Relaxed structures: In4GaAl3N8

One point defect at a time was put into In4GaAl3N8: N vacancy (site 3 of 8); Ga-on-Al antisite (site 1 of 3); In vacancy (site 4 of 4). The perfect cell has 32 atoms. Its lattice was held, and the atoms relaxed.

In4GaAl3N8 (Cm), relaxed in r2SCAN+D4:
{"group": "Cm", "cell": {"a": 22.277, "b": 3.308, "c": 5.785, "beta": 104.66}, "sites": [["Al", "2a", 0.2555, 0, 0.5892], ["Al", "2a", 0.3766, 0.5, 0.5464], ["Al", "2a", 0.4943, 0.5, 0.3335], ["Ga", "2a", 0.4959, 0, 0.8207], ["In", "2a", 0.1212, 0.5, 0.2933], ["In", "2a", 0.1233, 0, 0.7773], ["In", "2a", 0.252, 0.5, 0.0963], ["In", "2a", 0.378, 0, 0.0422], ["N", "2a", 0.0188, 0.5, 0.1928], ["N", "2a", 0.0229, 0, 0.6785], ["N", "2a", 0.1541, 0.5, 0.9896], ["N", "2a", 0.1671, 0, 0.4911], ["N", "2a", 0.2799, 0, 0.9219], ["N", "2a", 0.2873, 0.5, 0.4822], ["N", "2a", 0.4056, 0, 0.7123], ["N", "2a", 0.4079, 0.5, 0.2726]]}

A neutral N vacancy (site 3 of 8) in In4GaAl3N8 (Cm), 32-atom cell, relaxed in r2SCAN:
31
Lattice="0 6.6321 0 -1.4934 3.3161 5.6008 11.1786 -1.658 0.0517" pbc="T T T"
N 7.751 3.315 0.102
N 4.821 1.622 0.444
N 4.814 5.009 0.44
Ga -0.188 1.649 1.011
Ga -0.192 4.984 1.019
In 8.114 1.622 1.253
In 8.105 5.011 1.252
N 1.683 1.661 1.67
N 1.684 4.971 1.674
N 10.216 1.654 1.88
N 10.2 4.978 1.869
Al 4.973 1.473 2.267
Al 4.966 5.161 2.263
Al 1.843 3.316 2.58
Al 2.078 6.632 2.597
N 6.713 1.639 2.868
N 6.703 4.991 2.864
N 3.982 6.634 2.944
Al -0.918 3.317 3.778
Al -0.868 6.631 3.756
In 7.408 3.32 3.98
In 7.457 6.626 4.009
N 0.977 6.63 4.118
N 0.908 3.319 4.167
N 9.541 3.323 4.593
N 9.572 6.625 4.613
In 4.157 3.316 4.755
In 4.229 6.631 5.137
In 1.306 4.986 5.424
In 1.296 8.279 5.421
N 6.144 3.318 5.629

A neutral N vacancy (site 3 of 8) in In4GaAl3N8 (Cm), 32-atom cell, relaxed in PBEsol:
31
Lattice="0 6.63 0 -1.4926 3.315 5.5904 11.1756 -1.6575 0.0522" pbc="T T T"
N 7.747 3.314 0.103
N 4.822 1.62 0.437
N 4.816 5.008 0.433
Ga -0.19 1.65 1.005
Ga -0.194 4.981 1.014
In 8.113 1.622 1.251
In 8.105 5.009 1.25
N 1.684 1.66 1.662
N 1.684 4.971 1.667
N 10.21 1.654 1.871
N 10.195 4.977 1.861
Al 4.967 1.482 2.27
Al 4.959 5.148 2.266
Al 1.862 3.315 2.576
Al 2.076 6.63 2.59
N 6.718 1.641 2.866
N 6.708 4.987 2.862
N 3.979 6.632 2.945
Al -0.922 3.316 3.77
Al -0.877 6.63 3.75
In 7.411 3.319 3.976
In 7.455 6.624 4.002
N 0.972 6.628 4.114
N 0.909 3.318 4.162
N 9.533 3.322 4.587
N 9.561 6.623 4.606
In 4.159 3.314 4.752
In 4.229 6.629 5.127
In 1.309 4.985 5.412
In 1.299 8.276 5.41
N 6.141 3.317 5.62

A neutral N vacancy (site 3 of 8) in In4GaAl3N8 (Cm), 32-atom cell, relaxed in r2SCAN+D4:
31
Lattice="0 6.6169 0 -1.489 3.3084 5.5906 11.1385 -1.6542 0.0496" pbc="T T T"
N 7.725 3.307 0.101
N 4.805 1.617 0.441
N 4.798 4.999 0.437
Ga -0.188 1.646 1.01
Ga -0.193 4.972 1.018
In 8.073 5 1.249
In 8.081 1.617 1.25
N 1.679 1.658 1.666
N 1.679 4.96 1.671
N 10.177 1.651 1.875
N 10.162 4.967 1.865
Al 4.951 1.471 2.262
Al 4.943 5.146 2.258
Al 1.846 3.309 2.575
Al 2.068 6.617 2.59
N 6.687 1.636 2.864
N 6.676 4.978 2.86
N 3.965 6.618 2.939
Al -0.914 3.31 3.77
Al -0.866 6.616 3.75
In 7.384 3.312 3.972
In 7.43 6.61 4
N 0.974 6.615 4.11
N 0.908 3.312 4.157
N 9.509 3.316 4.586
N 9.539 6.61 4.605
In 4.139 3.309 4.741
In 4.212 6.617 5.124
In 1.299 4.974 5.413
In 1.289 8.26 5.41
N 6.119 3.31 5.616

A neutral Ga-on-Al antisite (site 1 of 3) in In4GaAl3N8 (Cm), 32-atom cell, relaxed in r2SCAN:
32
Lattice="0 6.6321 0 -1.4934 3.3161 5.6008 11.1786 -1.658 0.0517" pbc="T T T"
N 7.722 0 0.096
N 7.717 3.316 0.094
N 4.802 1.659 0.464
N 4.802 4.973 0.463
Ga -0.184 1.655 0.997
Ga -0.182 4.977 0.999
In 8.099 1.659 1.285
In 8.092 4.973 1.285
N 1.667 1.622 1.599
N 1.669 5.01 1.599
N 10.192 1.658 1.847
N 10.181 4.974 1.848
Al 4.868 1.652 2.329
Al 4.865 4.98 2.329
Ga 2.09 3.316 2.553
Al 2.082 6.632 2.557
N 6.692 1.654 2.88
N 4.036 3.316 2.939
N 6.688 4.978 2.881
N 3.983 6.633 2.927
Al -0.881 3.317 3.732
Al -0.871 6.632 3.731
In 7.407 3.317 3.993
In 7.414 6.631 3.998
N 0.944 3.316 4.113
N 0.97 6.632 4.083
N 9.541 3.318 4.563
N 9.545 6.63 4.565
In 4.201 3.316 5.102
In 4.196 6.632 5.093
In 1.301 4.977 5.378
In 1.301 8.287 5.377

A neutral Ga-on-Al antisite (site 1 of 3) in In4GaAl3N8 (Cm), 32-atom cell, relaxed in PBEsol:
32
Lattice="0 6.63 0 -1.4926 3.315 5.5904 11.1756 -1.6575 0.0522" pbc="T T T"
N 7.719 0 0.097
N 7.713 3.315 0.094
N 4.802 1.658 0.459
N 4.802 4.972 0.458
Ga -0.187 1.655 0.992
Ga -0.185 4.975 0.993
In 8.099 1.658 1.282
In 8.093 4.972 1.283
N 1.666 1.625 1.594
N 1.668 5.005 1.594
N 10.187 1.658 1.84
N 10.179 4.972 1.842
Al 4.867 1.651 2.328
Al 4.865 4.979 2.328
Ga 2.091 3.315 2.548
Al 2.082 6.63 2.552
N 6.696 1.654 2.877
N 4.035 3.315 2.935
N 6.692 4.976 2.878
N 3.984 6.63 2.923
Al -0.887 3.316 3.727
Al -0.878 6.629 3.727
In 7.408 3.316 3.987
In 7.415 6.629 3.992
N 0.944 3.315 4.107
N 0.968 6.63 4.081
N 9.532 3.317 4.559
N 9.536 6.628 4.561
In 4.202 3.315 5.093
In 4.197 6.63 5.084
In 1.304 4.975 5.368
In 1.304 8.285 5.367

A neutral Ga-on-Al antisite (site 1 of 3) in In4GaAl3N8 (Cm), 32-atom cell, relaxed in r2SCAN+D4:
32
Lattice="0 6.6169 0 -1.489 3.3084 5.5906 11.1385 -1.6542 0.0496" pbc="T T T"
N 7.695 0 0.095
N 7.69 3.308 0.092
N 4.786 1.655 0.462
N 4.786 4.962 0.461
Ga -0.186 1.651 0.995
Ga -0.183 4.966 0.997
In 8.067 1.655 1.282
In 8.061 4.962 1.282
N 1.661 1.619 1.595
N 1.663 4.998 1.596
N 10.154 1.655 1.843
N 10.144 4.962 1.844
Al 4.849 1.648 2.323
Al 4.847 4.969 2.323
Ga 2.082 3.308 2.547
Al 2.074 6.617 2.551
N 6.668 1.65 2.876
N 4.022 3.308 2.931
N 6.663 4.967 2.877
N 3.969 6.617 2.919
Al -0.879 3.309 3.726
Al -0.869 6.616 3.725
In 7.381 3.309 3.985
In 7.389 6.616 3.99
N 0.942 3.309 4.105
N 0.967 6.617 4.076
N 9.507 3.31 4.555
N 9.511 6.615 4.557
In 4.184 3.309 5.089
In 4.18 6.617 5.08
In 1.295 4.965 5.368
In 1.295 8.268 5.367

A neutral In vacancy (site 4 of 4) in In4GaAl3N8 (Cm), 32-atom cell, spin-polarized, relaxed in r2SCAN:
31
Lattice="0 6.6321 0 -1.4934 3.3161 5.6008 11.1786 -1.658 0.0517" pbc="T T T"
N 7.768 0.001 0.082
N 7.766 3.317 0.078
N 4.79 1.657 0.505
N 4.809 4.976 0.461
Ga -0.185 4.998 0.949
Ga -0.182 1.633 0.957
In 8.106 4.974 1.286
N 1.675 1.656 1.612
N 1.669 4.975 1.596
N 10.353 1.658 1.845
N 10.201 4.973 1.832
Al 4.83 4.974 2.332
Al 4.781 1.659 2.376
Al 2.065 3.325 2.548
Al 2.068 6.623 2.555
N 6.672 4.973 2.85
N 3.943 3.335 2.952
N 3.946 6.613 2.952
N 6.546 1.661 3.05
Al -0.89 3.316 3.744
Al -0.859 6.631 3.715
In 7.433 3.337 3.949
In 7.431 6.614 3.944
N 0.951 3.319 4.074
N 0.967 6.629 4.083
N 9.553 3.315 4.543
N 9.551 6.633 4.538
In 4.237 3.342 5.136
In 4.233 6.607 5.137
In 1.306 4.974 5.372
In 1.319 8.29 5.363

A neutral In vacancy (site 4 of 4) in In4GaAl3N8 (Cm), 32-atom cell, spin-polarized, relaxed in PBEsol:
31
Lattice="0 6.63 0 -1.4926 3.315 5.5904 11.1756 -1.6575 0.0522" pbc="T T T"
N 7.763 0.005 0.082
N 7.763 3.309 0.08
N 4.79 1.657 0.501
N 4.811 4.974 0.455
Ga -0.195 4.98 0.948
Ga -0.191 1.65 0.957
In 8.112 4.972 1.274
N 1.681 1.653 1.609
N 1.674 4.976 1.591
N 10.356 1.658 1.837
N 10.202 4.972 1.822
Al 4.83 4.972 2.333
Al 4.778 1.659 2.379
Al 2.055 3.324 2.541
Al 2.065 6.62 2.548
N 6.68 4.971 2.841
N 3.943 3.336 2.95
N 3.948 6.61 2.951
N 6.542 1.66 3.06
Al -0.894 3.315 3.718
Al -0.869 6.629 3.707
In 7.436 3.335 3.946
In 7.433 6.612 3.942
N 0.955 3.318 4.078
N 0.965 6.626 4.082
N 9.546 3.314 4.534
N 9.544 6.63 4.529
In 4.24 3.341 5.126
In 4.238 6.605 5.129
In 1.304 4.972 5.363
In 1.318 8.287 5.353

A neutral In vacancy (site 4 of 4) in In4GaAl3N8 (Cm), 32-atom cell, spin-polarized, relaxed in r2SCAN+D4:
31
Lattice="0 6.6169 0 -1.489 3.3084 5.5906 11.1385 -1.6542 0.0496" pbc="T T T"
N 7.747 0.008 0.085
N 7.743 3.303 0.081
N 4.773 1.653 0.503
N 4.796 4.965 0.458
Ga -0.189 4.985 0.948
Ga -0.187 1.631 0.956
In 8.074 4.962 1.282
N 1.667 1.653 1.609
N 1.662 4.963 1.592
N 10.306 1.655 1.84
N 10.163 4.961 1.829
Al 4.812 4.963 2.326
Al 4.763 1.655 2.369
Al 2.057 3.317 2.542
Al 2.058 6.607 2.548
N 6.647 4.962 2.844
N 3.93 3.328 2.946
N 3.932 6.598 2.945
N 6.527 1.657 3.04
Al -0.89 3.308 3.736
Al -0.857 6.616 3.709
In 7.407 3.329 3.94
In 7.405 6.598 3.935
N 0.948 3.311 4.065
N 0.965 6.613 4.076
N 9.52 3.307 4.535
N 9.517 6.617 4.53
In 4.223 3.336 5.124
In 4.218 6.59 5.124
In 1.298 4.962 5.361
In 1.313 8.271 5.352
